Relaxed structures: NbMnRu2

One point defect at a time was put into NbMnRu2: Nb-on-Mn antisite; Ru-on-Nb antisite. The perfect cell has 32 atoms. Its lattice was held, and the atoms relaxed.

NbMnRu2 (P4/mmm), spin-polarized, relaxed in r2SCAN+rVV10:
{"group": "P4/mmm", "cell": {"a": 4.29, "c": 3.168}, "sites": [["Mn", "1c", 0.5, 0.5, 0], ["Nb", "1a", 0, 0, 0], ["Ru", "2e", 0, 0.5, 0.5]]}

A neutral Nb-on-Mn antisite in NbMnRu2 (P4/mmm), 32-atom cell, spin-polarized, relaxed in r2SCAN:
{"group": "I4/mmm", "cell": {"a": 8.607, "c": 12.7}, "sites": [["Mn", "2a", 0, 0, 0], ["Mn", "4c", 0, 0.5, 0], ["Mn", "4d", 0, 0.5, 0.25], ["Mn", "4e", 0, 0, 0.2503], ["Nb", "2b", 0, 0, 0.5], ["Nb", "8f", 0.25, 0.25, 0.25], ["Nb", "8h", 0.2433, 0.2433, 0], ["Ru", "16n", 0, 0.2499, 0.1262], ["Ru", "16n", 0, 0.2505, 0.3767]]}

A neutral Nb-on-Mn antisite in NbMnRu2 (P4/mmm), 32-atom cell, spin-polarized, relaxed in PBEsol:
{"group": "I4/mmm", "cell": {"a": 8.469, "c": 12.703}, "sites": [["Mn", "2b", 0, 0, 0.5], ["Mn", "4c", 0, 0.5, 0], ["Mn", "4d", 0, 0.5, 0.25], ["Mn", "4e", 0, 0, 0.2476], ["Nb", "2a", 0, 0, 0], ["Nb", "8f", 0.25, 0.25, 0.25], ["Nb", "8h", 0.2407, 0.2407, 0.5], ["Ru", "16n", 0, 0.2497, 0.3723], ["Ru", "16n", 0, 0.2527, 0.1228]]}

A neutral Nb-on-Mn antisite in NbMnRu2 (P4/mmm), 32-atom cell, spin-polarized, relaxed in r2SCAN+rVV10:
{"group": "I4/mmm", "cell": {"a": 8.579, "c": 12.672}, "sites": [["Mn", "2a", 0, 0, 0], ["Mn", "4c", 0, 0.5, 0], ["Mn", "4d", 0, 0.5, 0.25], ["Mn", "4e", 0, 0, 0.2504], ["Nb", "2b", 0, 0, 0.5], ["Nb", "8f", 0.25, 0.25, 0.25], ["Nb", "8h", 0.2433, 0.2433, 0], ["Ru", "16n", 0, 0.2499, 0.1263], ["Ru", "16n", 0, 0.2508, 0.3767]]}

A neutral Ru-on-Nb antisite in NbMnRu2 (P4/mmm), 32-atom cell, spin-polarized, relaxed in PBEsol (doubtful):
{"group": "I4/mmm", "cell": {"a": 8.469, "c": 12.703}, "sites": [["Mn", "8f", 0.25, 0.25, 0.25], ["Mn", "8h", 0.2402, 0.2402, 0], ["Nb", "2b", 0, 0, 0.5], ["Nb", "4c", 0, 0.5, 0], ["Nb", "4d", 0, 0.5, 0.25], ["Nb", "4e", 0, 0, 0.2485], ["Ru", "2a", 0, 0, 0], ["Ru", "16n", 0, 0.2495, 0.3763], ["Ru", "16n", 0, 0.2508, 0.1278]]}

A neutral Ru-on-Nb antisite in NbMnRu2 (P4/mmm), 32-atom cell, spin-polarized, relaxed in r2SCAN+rVV10:
{"group": "I4/mmm", "cell": {"a": 8.579, "c": 12.672}, "sites": [["Mn", "8f", 0.25, 0.25, 0.25], ["Mn", "8h", 0.2492, 0.2492, 0], ["Nb", "2b", 0, 0, 0.5], ["Nb", "4c", 0, 0.5, 0], ["Nb", "4d", 0, 0.5, 0.25], ["Nb", "4e", 0, 0, 0.2458], ["Ru", "2a", 0, 0, 0], ["Ru", "16n", 0, 0.2483, 0.3744], ["Ru", "16n", 0, 0.2518, 0.1237]]}
